Relaxed structures: TaNbC2

In TaNbC2, every Nb atom was replaced by Zr, Mo or Hf. Each began in the structure of TaNbC2, and the atoms and the lattice relaxed within its symmetry.

TaNbC2 (R3m), relaxed in PBEsol (our DFT code):
{"group": "R3m", "cell": {"a": 3.097, "c": 16.159}, "sites": [["C", "3a", 0, 0, 0.4089], ["C", "3a", 0, 0, 0.5801], ["Nb", "3a", 0, 0, 0.822], ["Ta", "3a", 0, 0, 0]]}

TaNbC2 (R3m), relaxed in optB86b-vdW (VASP):
{"group": "R3m", "cell": {"a": 3.113, "c": 16.252}, "sites": [["C", "3a", 0, 0, 0.4199], ["C", "3a", 0, 0, 0.5912], ["Nb", "3a", 0, 0, 0.1779], ["Ta", "3a", 0, 0, 0.0001]]}

TaNbC2 (R3m), relaxed in HSE12 (our DFT code):
{"group": "R3m", "cell": {"a": 3.101, "c": 16.138}, "sites": [["C", "3a", 0, 0, 0.4085], ["C", "3a", 0, 0, 0.5802], ["Nb", "3a", 0, 0, 0.8222], ["Ta", "3a", 0, 0, 0.0001]]}

TaNbC2 (R3m), relaxed in HSE06 (our DFT code):
{"group": "R3m", "cell": {"a": 3.104, "c": 16.156}, "sites": [["C", "3a", 0, 0, 0.4198], ["C", "3a", 0, 0, 0.5914], ["Nb", "3a", 0, 0, 0.1778], ["Ta", "3a", 0, 0, 0]]}

TaZrC2 (R3m), relaxed in PBEsol (our DFT code):
{"group": "R3m", "cell": {"a": 3.166, "c": 16.628}, "sites": [["C", "3a", 0, 0, 0.4159], ["C", "3a", 0, 0, 0.5955], ["Ta", "3a", 0, 0, 0.0012], ["Zr", "3a", 0, 0, 0.1764]]}

TaZrC2 (R3m), relaxed in r2SCAN (our DFT code):
{"group": "R3m", "cell": {"a": 3.192, "c": 16.697}, "sites": [["C", "3a", 0, 0, 0.4156], ["C", "3a", 0, 0, 0.5961], ["Ta", "3a", 0, 0, 0.0012], ["Zr", "3a", 0, 0, 0.1762]]}

TaZrC2 (R3m), relaxed in HSE06 (our DFT code):
{"group": "R3m", "cell": {"a": 3.178, "c": 16.655}, "sites": [["C", "3a", 0, 0, 0.4044], ["C", "3a", 0, 0, 0.5842], ["Ta", "3a", 0, 0, 0.9986], ["Zr", "3a", 0, 0, 0.8237]]}

TaMoC2 (R3m), relaxed in PBEsol (our DFT code):
{"group": "R3m", "cell": {"a": 3.025, "c": 16.118}, "sites": [["C", "3a", 0, 0, 0.413], ["C", "3a", 0, 0, 0.5771], ["Mo", "3a", 0, 0, 0.8232], ["Ta", "3a", 0, 0, 0.9976]]}

TaMoC2 (R3m), relaxed in r2SCAN (our DFT code):
{"group": "R3m", "cell": {"a": 3.047, "c": 16.166}, "sites": [["C", "3a", 0, 0, 0.4124], ["C", "3a", 0, 0, 0.5778], ["Mo", "3a", 0, 0, 0.8233], ["Ta", "3a", 0, 0, 0.9974]]}

TaMoC2 (R3m), relaxed in HSE06 (our DFT code):
{"group": "R3m", "cell": {"a": 3.03, "c": 16.094}, "sites": [["C", "3a", 0, 0, 0.413], ["C", "3a", 0, 0, 0.5772], ["Mo", "3a", 0, 0, 0.8233], ["Ta", "3a", 0, 0, 0.9975]]}

TaHfC2 (R3m), relaxed in PBEsol (our DFT code):
{"group": "R3m", "cell": {"a": 3.151, "c": 16.495}, "sites": [["C", "3a", 0, 0, 0.4173], ["C", "3a", 0, 0, 0.5944], ["Hf", "3a", 0, 0, 0.1765], ["Ta", "3a", 0, 0, 0.0008]]}

TaHfC2 (R3m), relaxed in optB86b-vdW (VASP):
{"group": "R3m", "cell": {"a": 3.168, "c": 16.584}, "sites": [["C", "3a", 0, 0, 0.4174], ["C", "3a", 0, 0, 0.5945], ["Hf", "3a", 0, 0, 0.1763], ["Ta", "3a", 0, 0, 0.0008]]}

TaHfC2 (R3m), relaxed in r2SCAN (our DFT code):
{"group": "R3m", "cell": {"a": 3.175, "c": 16.549}, "sites": [["C", "3a", 0, 0, 0.4051], ["C", "3a", 0, 0, 0.5828], ["Hf", "3a", 0, 0, 0.8238], ["Ta", "3a", 0, 0, 0.9993]]}

TaHfC2 (R3m), relaxed in HSE12 (our DFT code):
{"group": "R3m", "cell": {"a": 3.165, "c": 16.539}, "sites": [["C", "3a", 0, 0, 0.4052], ["C", "3a", 0, 0, 0.583], ["Hf", "3a", 0, 0, 0.8237], ["Ta", "3a", 0, 0, 0.9991]]}

TaHfC2 (R3m), relaxed in HSE06 (our DFT code):
{"group": "R3m", "cell": {"a": 3.167, "c": 16.548}, "sites": [["C", "3a", 0, 0, 0.4053], ["C", "3a", 0, 0, 0.583], ["Hf", "3a", 0, 0, 0.8237], ["Ta", "3a", 0, 0, 0.9991]]}

TaZrC2 (R3m), held on the lattice of TaNbC2, relaxed in PBEsol (our DFT code):
{"group": "R3m", "cell": {"a": 3.097, "c": 16.159}, "sites": [["C", "3a", 0, 0, 0.4165], ["C", "3a", 0, 0, 0.5949], ["Ta", "3a", 0, 0, 0.0013], ["Zr", "3a", 0, 0, 0.1762]]}

TaZrC2 (R3m), held on the lattice of TaNbC2, relaxed in r2SCAN (our DFT code):
{"group": "R3m", "cell": {"a": 3.118, "c": 16.23}, "sites": [["C", "3a", 0, 0, 0.4046], ["C", "3a", 0, 0, 0.5838], ["Ta", "3a", 0, 0, 0.9986], ["Zr", "3a", 0, 0, 0.8239]]}

TaZrC2 (R3m), held on the lattice of TaNbC2, relaxed in HSE06 (our DFT code):
{"group": "R3m", "cell": {"a": 3.104, "c": 16.157}, "sites": [["C", "3a", 0, 0, 0.4164], ["C", "3a", 0, 0, 0.595], ["Ta", "3a", 0, 0, 0.0014], ["Zr", "3a", 0, 0, 0.1762]]}
